Relaxed structures: Mg2ZnGeO4

In Mg2ZnGeO4, every Ge atom was replaced by Cd or Sn. Each began in the structure of Mg2ZnGeO4, and the atoms and the lattice relaxed within its symmetry.

Mg2ZnGeO4 (C2/m), unstable to distortion according to a learned potential, relaxed in PBEsol (VASP):
{"group": "C2/m", "cell": {"a": 10.31, "b": 3.06, "c": 5.364, "beta": 99.82}, "sites": [["Ge", "2c", 0, 0, 0.5], ["Mg", "4i", 0.2481, 0.5, 0.7527], ["O", "4i", 0.1297, 0, 0.8919], ["O", "4i", 0.1412, 0.5, 0.3659], ["Zn", "2b", 0, 0.5, 0]]}

Mg2ZnGeO4 (C2/m), unstable to distortion according to a learned potential, relaxed in mBEEF (VASP):
{"group": "C2/m", "cell": {"a": 10.325, "b": 3.061, "c": 5.354, "beta": 99.74}, "sites": [["Ge", "2c", 0, 0, 0.5], ["Mg", "4i", 0.2483, 0.5, 0.7522], ["O", "4i", 0.1307, 0, 0.8915], ["O", "4i", 0.1417, 0.5, 0.3668], ["Zn", "2b", 0, 0.5, 0]]}

Mg2ZnGeO4 (C2/m), unstable to distortion according to a learned potential, relaxed in LDA (SIESTA):
{"group": "C2/m", "cell": {"a": 10.216, "b": 3.04, "c": 5.328, "beta": 99.9}, "sites": [["Ge", "2c", 0, 0, 0.5], ["Mg", "4i", 0.2479, 0.5, 0.7533], ["O", "4i", 0.1288, 0, 0.8928], ["O", "4i", 0.1409, 0.5, 0.3641], ["Zn", "2b", 0, 0.5, 0]]}

Mg2ZnCdO4 (C2/m), relaxed in r2SCAN (VASP):
{"group": "C2/m", "cell": {"a": 10.259, "b": 3.072, "c": 5.363, "beta": 99.83}, "sites": [["Cd", "2c", 0, 0, 0.5], ["Mg", "4i", 0.2498, 0, 0.2462], ["O", "4i", 0.1303, 0, 0.891], ["O", "4i", 0.1402, 0.5, 0.3659], ["Zn", "2b", 0, 0.5, 0]]}

Mg2ZnCdO4 (C2/m), relaxed in mBEEF (VASP):
{"group": "C2/m", "cell": {"a": 10.283, "b": 3.077, "c": 5.369, "beta": 99.75}, "sites": [["Cd", "2c", 0, 0, 0.5], ["Mg", "4i", 0.2495, 0, 0.2462], ["O", "4i", 0.1308, 0, 0.8909], ["O", "4i", 0.1405, 0.5, 0.3667], ["Zn", "2b", 0, 0.5, 0]]}

Mg2ZnSnO4 (C2/m), unstable to distortion according to a learned potential, relaxed in PBEsol (VASP) (doubtful: it relaxed to a cell whose proportions differ from the given one's by over 8%):
{"group": "C2/m", "cell": {"a": 10.58, "b": 3.095, "c": 5.556, "beta": 99.96}, "sites": [["Mg", "4i", 0.2498, 0, 0.2399], ["O", "4i", 0.1297, 0, 0.8985], ["O", "4i", 0.1483, 0.5, 0.3535], ["Sn", "2c", 0, 0, 0.5], ["Zn", "2b", 0, 0.5, 0]]}

Mg2ZnSnO4 (C2/m), unstable to distortion according to a learned potential, relaxed in mBEEF (VASP):
{"group": "C2/m", "cell": {"a": 10.399, "b": 3.047, "c": 5.966, "beta": 99.52}, "sites": [["Mg", "4i", 0.2402, 0, 0.205], ["O", "4i", 0.1335, 0, 0.8799], ["O", "4i", 0.1353, 0.5, 0.3057], ["Sn", "2c", 0, 0, 0.5], ["Zn", "2b", 0, 0.5, 0]]}

Mg2ZnSnO4 (C2/m), unstable to distortion according to a learned potential, relaxed in LDA (SIESTA) (doubtful: it relaxed to a cell whose proportions differ from the given one's by over 8%):
{"group": "C2/m", "cell": {"a": 10.473, "b": 3.079, "c": 5.521, "beta": 100.11}, "sites": [["Mg", "4i", 0.2496, 0.5, 0.7604], ["O", "4i", 0.1288, 0, 0.8999], ["O", "4i", 0.1479, 0.5, 0.3518], ["Sn", "2c", 0, 0, 0.5], ["Zn", "2b", 0, 0.5, 0]]}

Mg2ZnCdO4 (C2/m), held on the lattice of Mg2ZnGeO4, relaxed in r2SCAN (VASP):
{"group": "C2/m", "cell": {"a": 10.317, "b": 3.058, "c": 5.365, "beta": 99.87}, "sites": [["Cd", "2c", 0, 0, 0.5], ["Mg", "4i", 0.2498, 0, 0.2463], ["O", "4i", 0.1303, 0, 0.8908], ["O", "4i", 0.1402, 0.5, 0.366], ["Zn", "2b", 0, 0.5, 0]]}

Mg2ZnCdO4 (C2/m), held on the lattice of Mg2ZnGeO4, relaxed in PBEsol (VASP):
{"group": "C2/m", "cell": {"a": 10.31, "b": 3.06, "c": 5.364, "beta": 99.82}, "sites": [["Cd", "2c", 0, 0, 0.5], ["Mg", "4i", 0.2497, 0.5, 0.7533], ["O", "4i", 0.13, 0, 0.8909], ["O", "4i", 0.1399, 0.5, 0.3661], ["Zn", "2b", 0, 0.5, 0]]}

Mg2ZnCdO4 (C2/m), held on the lattice of Mg2ZnGeO4, relaxed in mBEEF (VASP):
{"group": "C2/m", "cell": {"a": 10.325, "b": 3.061, "c": 5.355, "beta": 99.74}, "sites": [["Cd", "2c", 0, 0, 0.5], ["Mg", "4i", 0.2497, 0, 0.2464], ["O", "4i", 0.1309, 0, 0.8908], ["O", "4i", 0.1406, 0.5, 0.3669], ["Zn", "2b", 0, 0.5, 0]]}
